Computed properties of SnHf2S2Se4 (C2)

This crystal was derived from SnPt2S2Se4 (C2; itself made from PtSe2 by substitution) by replacing Pt by Hf.

Structure relaxed by r2SCAN+D3(BJ) in our DFT code. Relaxed separately: the hybrid HSE06+D3(BJ) (our DFT code).

Computing times, on virtual CPUs of a shared AMD EPYC server
Method | k-points | One run
r2SCAN+D3(BJ) (our DFT code) | 6×6×6 | 2.4 min on 1 CPU
r2SCAN+D3(BJ) (VASP) | 6×6×6 | not given
mTASK (VASP) | 6×6×6 | not given
B1WC (VASP) | 4×4×3 | not given
HSE06+D3(BJ) (our DFT code) | 6×6×6 | 1.8 min on 8 CPUs
One run is the wall time to compute the 9-atom cell from scratch, at fixed geometry with those k-points, plus any analysis of its bands, orbitals and charges, which differs between methods.

The formation energy's elemental references include the S8 molecule. HSE06+D3(BJ) (our DFT code): In tests on layered crystals, this functional made a layer's own lattice about 1% too small, and put the layers about 3% too close.

The crystal is monoclinic (C2). Its primitive cell in JSON:
{"lattice_angstrom": [[3.2271, -5.6298, -0.0027], [3.2271, 5.6298, -0.0027], [0.0029, 0.0, 6.202]], "species": ["S", "S", "Se", "Se", "Se", "Se", "Sn", "Hf", "Hf"], "fractional": [[0.0019, 0.3412, 0.228], [0.6588, 0.9981, 0.772], [0.336, 0.3354, 0.7454], [0.999, 0.6638, 0.7436], [0.6646, 0.664, 0.2546], [0.3362, 0.001, 0.2564], [0.9987, 0.0013, 0.0], [0.6723, 0.3277, 0.0], [0.3324, 0.6676, 0.0]]}

Method | Band gap (eV) | Formation energy (eV/atom) | Volume per atom (Å³) | Harmonic-mean electron mass (m_e)
r2SCAN+D3(BJ) | 0.40 | −1.219 | 25.04 | 0.456
HSE06+D3(BJ) | 0.55 | −1.206 | 23.56 | 0.377

In r2SCAN+D3(BJ) the gap is indirect; the valence edge is mainly Se p; the conduction edge is mainly Hf d, Sn s and Se p. mTASK in the program VASP disagrees on the band gap, giving 0.96 eV. Local-orbital optB88-vdW in the program SIESTA disagrees on the band gap, giving 0.00 eV. r2SCAN+rVV10 in our DFT code has no result, as its electronic state failed the program's own checks.

At 0 K, r2SCAN+D3(BJ) finds no imaginary vibration at the zone centre.